Computed properties of ScAl2F9 (P4/mmm)

This crystal was built from GaAl2F9 (P4/mmm; itself made from AlF3 by substitution) by replacing Ga by Sc.

PBEsol: plane-wave DFT (Quantum ESPRESSO), gave the structure
PET-MAD-S 1.6+D3(BJ): machine-learned potential, relaxed for itself
LAK: meta-GGA DFT (VASP), at the PBEsol geometry

Computing times, on virtual CPUs of a shared server
Method | k-points | One run
PBEsol (Quantum ESPRESSO) | 7×7×3 | 3.9 min on 2 CPUs
LAK (VASP) | 7×7×3 | not given
PET-MAD-S 1.6+D3(BJ) | n/a | under 1 s on 1 CPU
One run is the wall time to compute the 12-atom cell from scratch, at fixed geometry with those k-points, plus any analysis of its bands, orbitals and charges, which differs between methods.

A machine-learned potential finds that this structure, once disturbed, distorts and gains at least 37 meV per atom.

data_ScAl2F9
_symmetry_space_group_name_H-M 'P4/mmm'
_symmetry_Int_Tables_number 123
_cell_length_a 3.781
_cell_length_b 3.781
_cell_length_c 11.172
_cell_angle_alpha 90
_cell_angle_beta 90
_cell_angle_gamma 90
loop_
_atom_site_label
_atom_site_fract_x
_atom_site_fract_y
_atom_site_fract_z
F1 0 0.5 0.3406
F2 0 0 0.5
F3 0 0 0.1815
F4 0 0.5 0
Al1 0 0 0.3405
Sc1 0 0 0

Sc has 6 F at 1.89 to 2.03 Å; Al has 6 F at 1.78 to 1.89 Å.

At 0 K, PET-MAD-S 1.6+D3(BJ) finds it unstable, with imaginary vibration at the zone centre (down to 105i cm⁻¹).

Band gap (eV): PBEsol gives 5.64, LAK gives 6.76
Formation energy (eV/atom): PBEsol gives −3.694, PET-MAD-S 1.6+D3(BJ) gives −3.937
Volume per atom (Å³): PBEsol gives 13.31, PET-MAD-S 1.6+D3(BJ) gives 13.33
Bulk modulus (GPa): PET-MAD-S 1.6+D3(BJ) gives 116
Harmonic-mean electron mass (m_e): PBEsol gives 1.259
Harmonic-mean hole mass (m_e): PBEsol gives 2.72

In PBEsol the gap is indirect; the valence edge is mainly F p; the conduction edge is mainly Sc d.